Relaxed structures: C12H8O2S

Hydrostatic pressure was applied to C12H8O2S. The atoms and the lattice relaxed at each pressure.

C12H8O2S (C2/c), relaxed in HSE06+D3 (VASP):
{"group": "C2/c", "cell": {"a": 9.911, "b": 13.778, "c": 7.057, "beta": 90.6}, "sites": [["C", "8f", 0.072, 0.0244, 0.7757], ["C", "8f", 0.1255, 0.1178, 0.7919], ["C", "8f", 0.1564, 0.0541, 0.3095], ["C", "8f", 0.1586, 0.4436, 0.1277], ["C", "8f", 0.2093, 0.4627, 0.6425], ["C", "8f", 0.2415, 0.3641, 0.1613], ["H", "8f", 0.0543, 0.4314, 0.0883], ["H", "8f", 0.118, 0.1276, 0.3012], ["H", "8f", 0.1437, 0.4013, 0.6153], ["H", "8f", 0.2022, 0.291, 0.1496], ["O", "8f", 0.0251, 0.2595, 0.5808], ["S", "4e", 0, 0.2051, 0.75]]}

C12H8O2S (C2/c), relaxed in rVV10 (our DFT code):
{"group": "C2/c", "cell": {"a": 9.917, "b": 13.796, "c": 6.913, "beta": 90.39}, "sites": [["C", "8f", 0.0724, 0.0245, 0.7753], ["C", "8f", 0.1272, 0.1183, 0.7918], ["C", "8f", 0.1557, 0.4442, 0.1278], ["C", "8f", 0.1572, 0.0548, 0.3088], ["C", "8f", 0.2073, 0.4616, 0.6432], ["C", "8f", 0.2388, 0.3638, 0.1613], ["H", "8f", 0.0506, 0.4323, 0.0882], ["H", "8f", 0.118, 0.1286, 0.3002], ["H", "8f", 0.1415, 0.3997, 0.6163], ["H", "8f", 0.1987, 0.2905, 0.1496], ["O", "8f", 0.0247, 0.2627, 0.5723], ["S", "4e", 0, 0.2071, 0.75]]}

C12H8O2S (C2/c), relaxed in r2SCAN+D3(BJ) (our DFT code):
{"group": "C2/c", "cell": {"a": 9.867, "b": 13.85, "c": 6.909, "beta": 90.5}, "sites": [["C", "8f", 0.0724, 0.0252, 0.7757], ["C", "8f", 0.1266, 0.1182, 0.7923], ["C", "8f", 0.1563, 0.4436, 0.1269], ["C", "8f", 0.1571, 0.0533, 0.3091], ["C", "8f", 0.2076, 0.4631, 0.6425], ["C", "8f", 0.2395, 0.3641, 0.1606], ["H", "8f", 0.0514, 0.4317, 0.0873], ["H", "8f", 0.1182, 0.1263, 0.3], ["H", "8f", 0.1418, 0.4019, 0.616], ["H", "8f", 0.1997, 0.2915, 0.149], ["O", "8f", 0.025, 0.2604, 0.5751], ["S", "4e", 0, 0.2057, 0.75]]}

C12H8O2S (C2/c), at 0.5 GPa, relaxed in HSE06+D3 (VASP):
{"group": "C2/c", "cell": {"a": 9.826, "b": 13.663, "c": 6.894, "beta": 90.03}, "sites": [["C", "8f", 0.0726, 0.0248, 0.7751], ["C", "8f", 0.1264, 0.119, 0.7911], ["C", "8f", 0.156, 0.4428, 0.1294], ["C", "8f", 0.1578, 0.0543, 0.3079], ["C", "8f", 0.2069, 0.4627, 0.6446], ["C", "8f", 0.2395, 0.3626, 0.1628], ["H", "8f", 0.051, 0.4305, 0.0901], ["H", "8f", 0.1192, 0.1284, 0.2994], ["H", "8f", 0.1407, 0.4009, 0.6176], ["H", "8f", 0.1999, 0.289, 0.1516], ["O", "8f", 0.0254, 0.2615, 0.5763], ["S", "4e", 0, 0.2067, 0.75]]}

C12H8O2S (C2/c), at 0.5 GPa, relaxed in rVV10 (our DFT code):
{"group": "C2/c", "cell": {"a": 9.833, "b": 13.7, "c": 6.783, "beta": 90.39}, "sites": [["C", "8f", 0.0729, 0.0245, 0.7249], ["C", "8f", 0.128, 0.1189, 0.7087], ["C", "8f", 0.1538, 0.4437, 0.3723], ["C", "8f", 0.1582, 0.0552, 0.1916], ["C", "8f", 0.2055, 0.4615, 0.8566], ["C", "8f", 0.2373, 0.3628, 0.3381], ["H", "8f", 0.0483, 0.4316, 0.4126], ["H", "8f", 0.1188, 0.1296, 0.2], ["H", "8f", 0.1394, 0.3992, 0.8838], ["H", "8f", 0.197, 0.2889, 0.3492], ["O", "8f", 0.0256, 0.264, 0.9316], ["S", "4e", 0, 0.2081, 0.75]]}

C12H8O2S (C2/c), at 0.5 GPa, relaxed in r2SCAN+D3(BJ) (our DFT code):
{"group": "C2/c", "cell": {"a": 9.78, "b": 13.738, "c": 6.763, "beta": 90.24}, "sites": [["C", "8f", 0.0729, 0.0255, 0.7246], ["C", "8f", 0.1274, 0.1193, 0.7083], ["C", "8f", 0.1541, 0.4427, 0.3726], ["C", "8f", 0.1582, 0.0535, 0.1915], ["C", "8f", 0.2056, 0.4632, 0.8567], ["C", "8f", 0.2378, 0.3627, 0.3386], ["H", "8f", 0.0487, 0.4307, 0.413], ["H", "8f", 0.1191, 0.1271, 0.2006], ["H", "8f", 0.1393, 0.4015, 0.8833], ["H", "8f", 0.1976, 0.2895, 0.3496], ["O", "8f", 0.0257, 0.2624, 0.929], ["S", "4e", 0, 0.2072, 0.75]]}

C12H8O2S (C2/c), at 1 GPa, relaxed in HSE06+D3 (VASP):
{"group": "C2/c", "cell": {"a": 9.754, "b": 13.575, "c": 6.775, "beta": 90.63}, "sites": [["C", "8f", 0.073, 0.0245, 0.7251], ["C", "8f", 0.1271, 0.1193, 0.7093], ["C", "8f", 0.1544, 0.4427, 0.3709], ["C", "8f", 0.1586, 0.0551, 0.1924], ["C", "8f", 0.2054, 0.4622, 0.8553], ["C", "8f", 0.2382, 0.3621, 0.3368], ["H", "8f", 0.049, 0.4303, 0.4111], ["H", "8f", 0.1199, 0.1297, 0.2011], ["H", "8f", 0.1389, 0.4001, 0.8825], ["H", "8f", 0.1983, 0.288, 0.3476], ["O", "8f", 0.026, 0.2625, 0.927], ["S", "4e", 0, 0.2074, 0.75]]}

C12H8O2S (C2/c), at 1 GPa, relaxed in rVV10 (our DFT code):
{"group": "C2/c", "cell": {"a": 9.765, "b": 13.621, "c": 6.684, "beta": 90.93}, "sites": [["C", "8f", 0.0732, 0.0243, 0.7249], ["C", "8f", 0.1286, 0.1193, 0.7089], ["C", "8f", 0.1522, 0.4434, 0.3728], ["C", "8f", 0.1591, 0.0558, 0.1918], ["C", "8f", 0.204, 0.4611, 0.8567], ["C", "8f", 0.236, 0.3621, 0.338], ["H", "8f", 0.0464, 0.4312, 0.4139], ["H", "8f", 0.1196, 0.1306, 0.2002], ["H", "8f", 0.1376, 0.3986, 0.8842], ["H", "8f", 0.1956, 0.2879, 0.3488], ["O", "8f", 0.0262, 0.2649, 0.9345], ["S", "4e", 0, 0.2086, 0.75]]}

C12H8O2S (C2/c), at 1 GPa, relaxed in r2SCAN+D3(BJ) (our DFT code):
{"group": "C2/c", "cell": {"a": 9.704, "b": 13.647, "c": 6.661, "beta": 90.83}, "sites": [["C", "8f", 0.0733, 0.0252, 0.7246], ["C", "8f", 0.1281, 0.1195, 0.7084], ["C", "8f", 0.1524, 0.4427, 0.3733], ["C", "8f", 0.1592, 0.0543, 0.1916], ["C", "8f", 0.2039, 0.4626, 0.8569], ["C", "8f", 0.2364, 0.3621, 0.3386], ["H", "8f", 0.0465, 0.4305, 0.4144], ["H", "8f", 0.1199, 0.1284, 0.2007], ["H", "8f", 0.1373, 0.4007, 0.8838], ["H", "8f", 0.196, 0.2884, 0.3493], ["O", "8f", 0.0265, 0.2633, 0.9321], ["S", "4e", 0, 0.2079, 0.75]]}

C12H8O2S (C2/c), at 1.5 GPa, relaxed in HSE06+D3 (VASP):
{"group": "C2/c", "cell": {"a": 9.704, "b": 13.511, "c": 6.67, "beta": 90.95}, "sites": [["C", "8f", 0.0733, 0.0245, 0.7252], ["C", "8f", 0.1277, 0.1197, 0.7095], ["C", "8f", 0.153, 0.4424, 0.3708], ["C", "8f", 0.1594, 0.0554, 0.1929], ["C", "8f", 0.2041, 0.4621, 0.8549], ["C", "8f", 0.2371, 0.3614, 0.3363], ["H", "8f", 0.0473, 0.4298, 0.4117], ["H", "8f", 0.1206, 0.1303, 0.2017], ["H", "8f", 0.1372, 0.3997, 0.882], ["H", "8f", 0.197, 0.287, 0.3465], ["O", "8f", 0.0263, 0.2634, 0.93], ["S", "4e", 0, 0.208, 0.75]]}

C12H8O2S (C2/c), at 1.5 GPa, relaxed in rVV10 (our DFT code):
{"group": "C2/c", "cell": {"a": 9.72, "b": 13.552, "c": 6.599, "beta": 91.35}, "sites": [["C", "8f", 0.0735, 0.0241, 0.7251], ["C", "8f", 0.129, 0.1195, 0.7093], ["C", "8f", 0.1512, 0.4432, 0.3727], ["C", "8f", 0.1597, 0.0564, 0.1921], ["C", "8f", 0.203, 0.4609, 0.8563], ["C", "8f", 0.2352, 0.3616, 0.3374], ["H", "8f", 0.0452, 0.4309, 0.4145], ["H", "8f", 0.1201, 0.1316, 0.2005], ["H", "8f", 0.1363, 0.3981, 0.884], ["H", "8f", 0.1946, 0.2869, 0.348], ["O", "8f", 0.0264, 0.2656, 0.9372], ["S", "4e", 0, 0.2091, 0.75]]}

C12H8O2S (C2/c), at 1.5 GPa, relaxed in r2SCAN+D3(BJ) (our DFT code):
{"group": "C2/c", "cell": {"a": 9.647, "b": 13.572, "c": 6.574, "beta": 91.3}, "sites": [["C", "8f", 0.0736, 0.025, 0.7246], ["C", "8f", 0.1287, 0.1199, 0.7085], ["C", "8f", 0.151, 0.4425, 0.3737], ["C", "8f", 0.1599, 0.0548, 0.1918], ["C", "8f", 0.2027, 0.4623, 0.8569], ["C", "8f", 0.2353, 0.3615, 0.3384], ["H", "8f", 0.0449, 0.4302, 0.4155], ["H", "8f", 0.1205, 0.1294, 0.201], ["H", "8f", 0.1357, 0.4001, 0.8839], ["H", "8f", 0.1948, 0.2874, 0.3489], ["O", "8f", 0.027, 0.2642, 0.9347], ["S", "4e", 0, 0.2085, 0.75]]}
